ZnPbNSb (P3m1)

This crystal was derived from ZnGeNSb (P3m1; itself made from GaN by substitution) by replacing Ge by Pb.

The geometry is from PBEsol (our DFT code, 420 eV cutoff) under symmetry constraints.

Computing times, on virtual CPUs of a shared Intel Xeon (Granite Rapids) server
Method | k-points | One run
PBEsol (our DFT code) | 11×11×6 | 49 s on 1 CPU
r2SCAN+rVV10 (VASP) | 11×11×6 | not given
One run is the wall time to compute the 4-atom cell from scratch, at fixed geometry with those k-points, plus any analysis of its bands, orbitals and charges, which differs between methods.

The cell's proportions changed by 46% as it relaxed. A machine-learned potential finds that this structure, once disturbed, distorts and gains at least 182 meV per atom. The density of states is a broadened average over interpolated bands, and can be 20% or more from the value at the Fermi level itself. The Fermi velocity is from interpolated bands, which at times puts it 10 to 20% too low.

The crystal is trigonal (P3m1). Its primitive cell in POSCAR format:
ZnPbNSb
1.0
3.3156 0 0
-1.6578 2.8714 0
0 0 8.538
N Zn Pb Sb
1 1 1 1
Direct
0 0 0.9011
0.6667 0.3333 0.9424
0 0 0.6327
0.6667 0.3333 0.2737

In PBEsol it is unstable against its elements.

Method | Formation energy (eV/atom) | Volume per atom (Å³) | Density of states at E_F (states/eV per atom) | Mean Fermi velocity (10⁵ m/s)
PBEsol | 0.292 | 20.32 | 0.70 | 4.9

It has no band gap in PBEsol, and the states at the Fermi level are mainly Sb p and N p. The machine-learned potential SevenNet-0 has no result, as it relaxes the parent to another structure.